Relaxed structures from a DFT study of Fe on W's site in WS2 (P63/mmc)

They can include metastable forms and reference structures, such as a clean host or a free molecule. Learned potentials proposed many of the starting structures, and made any amorphous part.

A periodic cell (FeS36W17, charge -1, net moment 3 μB), relaxed in DD-RSH-CAM:
54
Lattice="9.5115 0 0 4.7557 8.2372 0 0 0 12.4942" pbc="T T T"
S 1.661 0.867 1.557
S 4.778 0.914 1.559
S 7.917 0.917 1.582
S 3.141 3.654 1.588
S 6.321 3.677 1.57
S 9.505 3.701 1.574
S 4.755 6.432 1.587
S 7.946 6.399 1.553
S 11.088 6.424 1.56
W 3.209 1.791 3.12
Fe 9.555 1.808 3.119
W 6.311 1.854 3.12
W 4.736 4.581 3.12
W 7.886 4.593 3.12
W 11.061 4.621 3.12
W 6.399 7.29 3.12
W 9.514 7.321 3.12
W 12.641 7.321 3.12
S 1.661 0.866 4.682
S 4.779 0.913 4.682
S 7.918 0.915 4.659
S 3.141 3.653 4.652
S 6.321 3.677 4.671
S 9.506 3.7 4.666
S 4.755 6.432 4.653
S 7.946 6.399 4.687
S 11.089 6.423 4.681
S 3.17 1.831 7.817
S 6.341 1.831 7.816
S 9.511 1.831 7.815
S 4.753 4.577 7.817
S 7.925 4.576 7.816
S 11.095 4.576 7.816
S 6.339 7.322 7.817
S 9.511 7.323 7.818
S 12.68 7.324 7.816
W 1.589 0.92 9.367
W 4.76 0.921 9.368
W 7.931 0.921 9.367
W 3.173 3.665 9.367
W 6.344 3.666 9.367
W 9.515 3.665 9.367
W 4.758 6.412 9.367
W 7.929 6.41 9.367
W 11.101 6.411 9.367
S 3.169 1.83 10.918
S 6.341 1.831 10.918
S 9.511 1.83 10.919
S 4.753 4.577 10.917
S 7.926 4.575 10.917
S 11.095 4.576 10.918
S 6.34 7.322 10.918
S 9.511 7.322 10.916
S 12.68 7.323 10.918
